Tetragonal Tm5Co2Bi from first principles

The starting structure is that of Er5Au2Sb (I4/mcm), with Er replaced by Tm, Au replaced by Co, and Sb replaced by Bi.

VASP relaxed the atoms and the lattice in PBE, with PBE PAW potentials (Co, Tm_3, Bi), a 520 eV cutoff, Gaussian smearing of 0.1 eV and 5×5×5 k-points along the computed cell's own vectors. The spins are collinear and spin–orbit coupling is left out, so no moment has an orbital part. An atom's moment is the part within a sphere round it, so the atoms' moments needn't add up to the cell's.

Computing times, on virtual CPUs of a shared Intel Xeon server
Method | k-points | Work | Runs | Total CPU time
PBE (VASP) | 5×5×5 | 1 cell of 16 atoms, relaxed | 5 | 5.4 h
A total includes any relaxation, mostly from another method's geometry, and further runs for band edges, spin states, other properties or references, whose cells and meshes can differ.

The 4f electrons of Tm are frozen in the core, as in Tm³⁺, so no computed moment includes theirs. By Hund's rules the free ion has 7 μB, from spin and orbit together, and a crystal's field can lower that. The PBE formation energy is against the pure elements, each relaxed by the same method, and has no fitted corrections. In a test on known compounds, such values lay typically 0.05 eV per atom from measured enthalpies, and over 0.18 in one case of ten. It doesn't show whether the crystal is stable against other compounds.

Net spin moment of the 16-atom cell, without the 4f electrons of Tm: PBE gives 0.00 μB
Formation energy: PBE gives −0.372 eV/atom
Volume: PBE gives 24.18 Å³ per atom

In PBE the state given has no atom with a moment of 0.1 μB or more, and no gap or one of under 0.1 eV. Its spins started with sizes of 2.5 μB on Co. The crystal was first relaxed from a start with parallel spins, and two other patterns of signs were then tried at that geometry. Both ended with much the same moments as the first. An order that wasn't tried may lie lower. The relaxation kept the symmetry of the atoms and their starting spins. Any distortions of under 0.02 Å were then averaged out.

The crystal is tetragonal, I4/mcm (No. 140), with a = 7.403 Å, c = 14.120 Å. These and the sites are of the conventional cell, and the computed one has 16 atoms.

Element | Site | Position | Spin moment in PBE, without the 4f electrons of Tm (μB)
Co | 8h | 0.3652, 0.1348, 0 | 0.00
Tm | 4c | 0, 0, 0 | 0.00
Tm | 16l | 0.1601, 0.3399, 0.1267 | 0.00
Bi | 4a | 0, 0, 1/4 | 0.00